Computed properties of PbMg5TeSSe4 (Cm)

PbMg5TeSSe4 was derived from PbCd5S2Se4 (Cm; itself made from CdSe by substitution) by replacing Cd by Mg, then replacing 50% of the S by Te in an ordered pattern.

How was it computed?
We optimised the atoms and lattice with plane-wave r2SCAN in VASP, keeping the symmetry. We then ran the hybrid B3LYP (VASP) on the result.

Computing times, on virtual CPUs of a shared server
Method | k-points | One run
r2SCAN (VASP) | 6×3×6 | not given
r2SCAN (GPAW) | 6×3×6 | 32 min on 8 CPUs
GLLB-SC (GPAW) | 6×3×6 | 4.8 min on 4 CPUs
B3LYP (VASP) | 4×2×4 | not given
One run is the wall time to compute the 12-atom cell from scratch, at fixed geometry with those k-points, plus any analysis of its bands, orbitals and charges, which differs between methods.

Spin-orbit coupling is left out of the properties listed below, though the crystal holds Pb and Te. The formation energy's elemental references include the S8 molecule.

Where are the atoms?
{"space_group": "Cm (No. 8)", "abc_angstrom": [18.729, 4.267, 8.833], "angles": [90, 103.23, 90], "sites": [["Te", "2a", 0.0883, 0, 0.7874], ["S", "2a", 0.4254, 0, 0.4895], ["Se", "2a", 0.4213, 0, 0.9357], ["Se", "2a", 0.7551, 0, 0.6111], ["Se", "2a", 0.0735, 0, 0.2937], ["Se", "2a", 0.73, 0, 0.1254], ["Mg", "2a", 0.001, 0, 0.0018], ["Mg", "2a", 0.3391, 0, 0.6579], ["Mg", "2a", 0.6804, 0, 0.8256], ["Mg", "2a", 0.6562, 0, 0.3421], ["Mg", "2a", 0.9935, 0, 0.4998], ["Pb", "2a", 0.3362, 0, 0.1801]]}

What does the calculation predict?
Property | Method and value
Band gap (eV) | r2SCAN gives 1.86, B3LYP gives 2.65
Formation energy (eV/atom) | r2SCAN gives −1.209
Volume per atom (Å³) | r2SCAN gives 28.63

In r2SCAN the gap is indirect.

What is known of its stability?
At 0 K, the machine-learned potential PET-OMat-S+D3(BJ) finds it unstable against strain.